Relaxed structures: HgTe

In HgTe, every Te atom was replaced by S or Se. Each began in the structure of HgTe, and the atoms and the lattice relaxed within its symmetry.

HgS (P63/mmc), unstable to distortion according to a learned potential, relaxed in PBEsol (VASP):
{"group": "P6_3/mmc", "cell": {"a": 4.325, "c": 6.171}, "sites": [["Hg", "2d", "1/3", "2/3", 0.75], ["S", "2c", "1/3", "2/3", 0.25]]}

HgS (P63/mmc), unstable to distortion according to a learned potential, relaxed in LDA (GPAW):
{"group": "P6_3/mmc", "cell": {"a": 4.3, "c": 5.981}, "sites": [["Hg", "2d", "1/3", "2/3", 0.75], ["S", "2c", "1/3", "2/3", 0.25]]}

HgS (P63/mmc), unstable to distortion according to a learned potential, relaxed in r2SCAN (VASP):
{"group": "P6_3/mmc", "cell": {"a": 4.331, "c": 6.428}, "sites": [["Hg", "2d", "1/3", "2/3", 0.75], ["S", "2c", "1/3", "2/3", 0.25]]}

HgS (P63/mmc), unstable to distortion according to a learned potential, relaxed in MS0 (VASP) (doubtful: it relaxed to a cell whose proportions differ from the given one's by over 8%):
{"group": "P6_3/mmc", "cell": {"a": 4.287, "c": 6.801}, "sites": [["Hg", "2d", "1/3", "2/3", 0.75], ["S", "2c", "1/3", "2/3", 0.25]]}

HgSe (P63/mmc), unstable to distortion according to a learned potential, relaxed in LDA (GPAW):
{"group": "P6_3/mmc", "cell": {"a": 4.54, "c": 6.017}, "sites": [["Hg", "2d", "1/3", "2/3", 0.75], ["Se", "2c", "1/3", "2/3", 0.25]]}
